Relaxed structures: Sc4Ag2InAl

In Sc4Ag2InAl, every In atom was replaced by Mg or Tl. Each began in the structure of Sc4Ag2InAl, and the atoms and the lattice relaxed within its symmetry.

Sc4Ag2InAl (R-3m), relaxed in PBEsol (VASP):
{"group": "R-3m", "cell": {"a": 4.838, "c": 23.754}, "sites": [["Ag", "6c", 0, 0, 0.2479], ["Al", "3b", 0, 0, 0.5], ["In", "3a", 0, 0, 0], ["Sc", "6c", 0, 0, 0.1268], ["Sc", "6c", 0, 0, 0.3771]]}

Sc4Ag2InAl (R-3m), relaxed in BEEF-vdW (VASP):
{"group": "R-3m", "cell": {"a": 4.923, "c": 24.14}, "sites": [["Ag", "6c", 0, 0, 0.2495], ["Al", "3b", 0, 0, 0.5], ["In", "3a", 0, 0, 0], ["Sc", "6c", 0, 0, 0.1277], ["Sc", "6c", 0, 0, 0.3779]]}

Sc4Ag2MgAl (R-3m), relaxed in PBEsol (VASP):
{"group": "R-3m", "cell": {"a": 4.838, "c": 23.791}, "sites": [["Ag", "6c", 0, 0, 0.2549], ["Al", "3b", 0, 0, 0.5], ["Mg", "3a", 0, 0, 0], ["Sc", "6c", 0, 0, 0.129], ["Sc", "6c", 0, 0, 0.3791]]}

Sc4Ag2MgAl (R-3m), relaxed in BEEF-vdW (VASP):
{"group": "R-3m", "cell": {"a": 4.917, "c": 24.185}, "sites": [["Ag", "6c", 0, 0, 0.2557], ["Al", "3b", 0, 0, 0.5], ["Mg", "3a", 0, 0, 0], ["Sc", "6c", 0, 0, 0.1295], ["Sc", "6c", 0, 0, 0.3797]]}

Sc4Ag2TlAl (R-3m), relaxed in PBEsol (VASP):
{"group": "R-3m", "cell": {"a": 4.835, "c": 23.902}, "sites": [["Ag", "6c", 0, 0, 0.2441], ["Al", "3b", 0, 0, 0.5], ["Sc", "6c", 0, 0, 0.1262], ["Sc", "6c", 0, 0, 0.3772], ["Tl", "3a", 0, 0, 0]]}

Sc4Ag2TlAl (R-3m), relaxed in BEEF-vdW (VASP):
{"group": "R-3m", "cell": {"a": 4.929, "c": 24.273}, "sites": [["Ag", "6c", 0, 0, 0.2467], ["Al", "3b", 0, 0, 0.5], ["Sc", "6c", 0, 0, 0.1275], ["Sc", "6c", 0, 0, 0.3782], ["Tl", "3a", 0, 0, 0]]}
